Computed properties of SrCdOSe (P63mc)

SrCdOSe was derived from BaCdOSe (P63mc) by replacing Ba by Sr.

The geometry is from r2SCAN (our DFT code, 500 eV cutoff) under symmetry constraints. Single-point runs followed with the hybrid HSE06 (VASP). Values from PBEsol (our DFT code) and the machine-learned potential MACE-MPA-0 follow a separate relaxation.

Computing times, on virtual CPUs of a shared Intel Xeon server
Method | k-points | One run
r2SCAN (our DFT code) | 7×7×2 | 55 s on 1 CPU
PBEsol (our DFT code) | 7×7×2 | 39 s on 1 CPU
r2SCAN+rVV10 (our DFT code) | 7×7×2 | 39 s on 1 CPU
MS1 (VASP) | 7×7×2 | not given
DD-RSH-CAM (VASP) | 4×4×1 | not given
HSE06 (VASP) | 5×5×2 | not given
MACE-MPA-0 | n/a | under 1 s on 1 CPU
One run is the wall time to compute the 8-atom cell from scratch, at fixed geometry with those k-points, plus any analysis of its bands, orbitals and charges, which differs between methods. One run of DD-RSH-CAM (VASP) leaves out the run for its permittivity. Semilocal runs correct the energies, forces and stresses of HSE06 (VASP) for a coarse k-mesh, and a single run's time leaves them out.

The HSE06 k-mesh is coarse, which can put its gap about 0.05 eV off.

Band gap (eV): r2SCAN gives 1.97, HSE06 gives 2.48, PBEsol gives 1.40
Formation energy (eV/atom): r2SCAN gives −1.869, PBEsol gives −1.679, MACE-MPA-0 gives −1.733
Volume per atom (Å³): r2SCAN gives 23.11, PBEsol gives 22.48, MACE-MPA-0 gives 23.66
Mean static permittivity: r2SCAN gives 10.6, PBEsol gives 11.5
Bulk modulus (GPa): PBEsol gives 57, MACE-MPA-0 gives 47
Harmonic-mean electron mass (m_e): r2SCAN gives 0.217, HSE06 gives 0.215, PBEsol gives 0.176
Harmonic-mean hole mass (m_e): r2SCAN gives 0.44, HSE06 gives 0.43, PBEsol gives 0.37

In r2SCAN the gap is direct; the valence edge is mainly Se p. The hybrid DD-RSH-CAM in the program VASP disagrees on the band gap, giving 3.21 eV.

At 0 K, r2SCAN finds no imaginary vibration at the zone centre.

{"space_group": "P63mc (No. 186)", "abc_angstrom": [4.127, 4.127, 12.533], "angles": [90, 90, 120], "sites": [["O", "2a", 0, 0, 0.0518], ["Se", "2b", 0.3333, 0.6667, 0.314], ["Cd", "2a", 0, 0, 0.2211], ["Sr", "2b", 0.6667, 0.3333, 0.4984]]}

Sr has 3 O at 2.48 Å; Cd has 1 O at 2.12 and 3 Se at 2.65 Å.